Crystal record: Sr2PdAgP2 (P-6m2)

The starting structure is a calculated one from the Open Quantum Materials Database.

The geometry is from r2SCAN (our DFT code, 500 eV cutoff) under symmetry constraints. Values from PBEsol (our DFT code) follow a separate relaxation.

Computing times, on virtual CPUs of a shared AMD EPYC server
Method | k-points | One run
r2SCAN (our DFT code) | 11×11×5 | 70 s on 1 CPU
r2SCAN (VASP) | 11×11×5 | not given
PBEsol (our DFT code) | 11×11×5 | 37 s on 1 CPU
r2SCAN-L (VASP) | 11×11×5 | not given
SCAN (GPAW) | 11×11×5 | not given
HSE06 (our DFT code) | 10×10×5 | 56 s on 8 CPUs
One run is the wall time to compute the 6-atom cell from scratch, at fixed geometry with those k-points, plus any analysis of its bands, orbitals and charges, which differs between methods.

The formation energy's elemental references include orthorhombic P. The plasma energy is the unscreened one, from the bands' slopes on the Fermi surface, which was sampled on a fine grid of its own, and not on the k-mesh. It is not the plasmon's energy, which is shifted by transitions between bands. Among metals that have been measured, Drude fits to optical data mostly come within 10% of such values for simple and noble metals. They are up to about 40% lower for transition metals and their compounds, and lower still for strongly correlated ones. The mean over directions is a root mean square, and can be far from the value in any one direction: here the values in the basal plane and along c differ more than tenfold. In so anisotropic a metal, the value for the direction that conducts least is rough, and can be off twofold or more. The product ρλ of resistivity and mean free path follows from the Fermi surface alone, which was sampled on a fine grid of its own, and not on the k-mesh. It assumes one mean free path λ for all electrons, and gives neither ρ nor λ by itself. The smaller it is, the less resistivity a thin film's or wire's surfaces add. As a guide to real films it is rough: among metals that have been measured, fits to resistivity against thickness match it for some, and are larger for most, at times tenfold. The mean over directions is a harmonic one, and can be far from the value in any one direction: here the values in the basal plane and along c differ more than tenfold.

The crystal is hexagonal (P-6m2). Its primitive cell in extended XYZ format, in Å:
6
Lattice="4.255 0 0 -2.1275 3.6849 0 0 0 8.6817" pbc="T T T"
P 0 2.457 4.341
P 2.127 1.228 0
Sr 0 0 2.119
Sr 0 0 6.563
Pd 0 2.457 0
Ag 2.127 1.228 4.341

At 0 K, PBEsol finds no imaginary vibration in a supercell of 192 atoms.

Property | Method and value
Formation energy (eV/atom) | r2SCAN gives −0.999, PBEsol gives −0.911
Volume per atom (Å³) | r2SCAN gives 22.69, PBEsol gives 21.99
Drude plasma energy (mean over directions), in eV | r2SCAN gives 3.70, PBEsol gives 3.68
Resistivity times mean free path, ρλ (mean over directions), in 10⁻¹⁶ Ω m² | r2SCAN gives 28.2, PBEsol gives 27.6

It has no band gap in r2SCAN. It has none in HSE06 either.